Magnetic moments of La7Co2Ag (P4/mbm)

The starting structure is that of La7Ni2Zn (P4/mbm), with Ni replaced by Co, and Zn replaced by Ag.

VASP relaxed the atoms and the lattice in PBE, with PBE PAW potentials (Co, Ag, La), a 520 eV cutoff, Gaussian smearing of 0.1 eV and 2×2×7 k-points along the computed cell's own vectors. The spins are collinear and spin–orbit coupling is left out, so no moment has an orbital part. An atom's moment is the part within a sphere round it, so the atoms' moments needn't add up to the cell's.

Computing times, on virtual CPUs of a shared Intel Xeon server
Method | k-points | Work | Runs | Total CPU time
PBE (VASP) | 2×2×7 | 1 cell of 20 atoms, relaxed | 5 | 12 h
A total includes any relaxation, mostly from another method's geometry, and further runs for band edges, spin states, other properties or references, whose cells and meshes can differ.

The PBE formation energy is against the pure elements, each relaxed by the same method, and has no fitted corrections. In a test on known compounds, such values lay typically 0.05 eV per atom from measured enthalpies, and over 0.18 in one case of ten. It doesn't show whether the crystal is stable against other compounds.

The crystal is tetragonal, P4/mbm (No. 127), with a = 12.356 Å, c = 3.841 Å. These and the sites are of the conventional cell, and the computed one has 20 atoms.

Element | Site | Position | Spin moment in PBE (μB)
Co | 4g | 0.3637, 0.1363, 0 | 0.00
Ag | 2a | 0, 0, 0 | 0.00
La | 2c | 0, 1/2, 1/2 | 0.00
La | 4g | 0.1778, 0.3222, 0 | 0.00
La | 8j | 0.2135, 0.0656, 1/2 | 0.00

Net spin moment of the 20-atom cell: PBE gives 0.00 μB
Formation energy: PBE gives −0.130 eV/atom
Volume: PBE gives 29.32 Å³ per atom

In PBE the state given has no atom with a moment of 0.1 μB or more, and no gap or one of under 0.1 eV. Its spins started with sizes of 2.5 μB on Co. The crystal was first relaxed from a start with parallel spins, and two other patterns of signs were then tried at that geometry. Both ended with much the same moments as the first. An order that wasn't tried may lie lower. The relaxation kept the symmetry of the atoms and their starting spins. Any distortions of under 0.02 Å were then averaged out.